Crystal record: Mn3Ni2Ga7 (C2/c)

The starting structure is that of Mg3Co2Ga7 (C2/c), with Mg replaced by Mn, and Co replaced by Ni.

Method
VASP relaxed the atoms and the lattice in PBE, with PBE PAW potentials (Mn_pv, Ni_pv, Ga_d), a 520 eV cutoff, Gaussian smearing of 0.1 eV and 4×4×3 k-points along the computed cell's own vectors. The spins are collinear and spin–orbit coupling is left out, so no moment has an orbital part. An atom's moment is the part within a sphere round it, so the atoms' moments needn't add up to the cell's. In a test, such moments on V to Ni lay typically 0.2 to 0.4 μB from measured ordered moments. In a test, a search of spin orders like the one below ended with antiparallel spins for three in four known antiferromagnets, and with parallel ones for seven in eight ferromagnets.

Computing times, on virtual CPUs of a shared server
Method | k-points | Work | Runs | Total CPU time
PBE (VASP) | 4×4×3 | 1 cell of 24 atoms, relaxed | 8 | 9.7 h
A total includes any relaxation, mostly from another method's geometry, and further runs for band edges, spin states, other properties or references, whose cells and meshes can differ.

The PBE formation energy is against the pure elements, each relaxed by the same method, and has no fitted corrections. In a test on known compounds, such values lay typically 0.05 eV per atom from measured enthalpies, and over 0.18 in one case of ten. It doesn't show whether the crystal is stable against other compounds.

Structure
The crystal is monoclinic (C2/c). Its 24-atom cell in fractional coordinates:
a, b, c = 6.419, 6.419, 8.893 Å; α, β, γ = 87.69°, 87.69°, 95.88°
Mn 0.3406 0.2135 0.6825
Mn 0.913 0.087 0.75
Mn 0.7865 0.6594 0.8175
Mn 0.087 0.913 0.25
Mn 0.2135 0.3406 0.1825
Mn 0.6594 0.7865 0.3175
Ni 0.9463 0.52 0.3619
Ni 0.48 0.0537 0.1381
Ni 0.0537 0.48 0.6381
Ni 0.52 0.9463 0.8619
Ga 0.2017 0.7983 0.75
Ga 0.3235 0.5821 0.4255
Ga 0.109 0.4223 0.8957
Ga 0.4223 0.109 0.3957
Ga 0.5821 0.3235 0.9255
Ga 0.1951 0.0573 0.9733
Ga 0.9427 0.8049 0.5267
Ga 0.5777 0.891 0.6043
Ga 0.891 0.5777 0.1043
Ga 0.0573 0.1951 0.4733
Ga 0.8049 0.9427 0.0267
Ga 0.6765 0.4179 0.5745
Ga 0.4179 0.6765 0.0745
Ga 0.7983 0.2017 0.25

Spin moments in μB, in the same order of atoms:
PBE: 3.17 3.22 3.17 −3.22 −3.17 −3.17 −0.11 −0.11 0.11 0.11 −0.05 0.05 −0.01 0.01 −0.05 0.00 0.00 −0.01 0.01 0.00 0.00 −0.05 0.05 0.05

Results
Net spin moment of the 24-atom cell: PBE gives 0.00 μB
Formation energy: PBE gives −0.086 eV/atom
Volume: PBE gives 15.16 Å³ per atom

In PBE the state given has antiparallel spins that cancel, and no gap or one of under 0.1 eV. Its spins started with sizes of 4 μB on Mn. The crystal was first relaxed from a start with parallel spins, and two other patterns of signs were then tried at that geometry. The lower lay 33 meV per atom of Mn below the first state, so it was relaxed in its turn and is the one given. The first had parallel spins, with a net moment of 18.46 μB for this cell. An order that wasn't tried may lie lower. The relaxation kept the symmetry of the atoms and their starting spins. Any distortions of under 0.02 Å were then averaged out.